Relaxed structures: CaIrSn2

In CaIrSn2, every Ca atom was replaced by Li, Mg or Cd. Each began in the structure of CaIrSn2, and the atoms and the lattice relaxed within its symmetry.

LiIrSn2 (Cmcm), relaxed in PBEsol (VASP):
{"group": "Cmcm", "cell": {"a": 4.147, "b": 10.165, "c": 7.521}, "sites": [["Ir", "4c", 0, 0.2103, 0.25], ["Li", "4c", 0, 0.0717, 0.75], ["Sn", "8f", 0, 0.3604, 0.543]]}

CdIrSn2 (Cmcm), relaxed in PBEsol (VASP):
{"group": "Cmcm", "cell": {"a": 4.068, "b": 9.872, "c": 8.181}, "sites": [["Cd", "4c", 0, 0.0677, 0.75], ["Ir", "4c", 0, 0.2175, 0.25], ["Sn", "8f", 0, 0.3586, 0.5464]]}
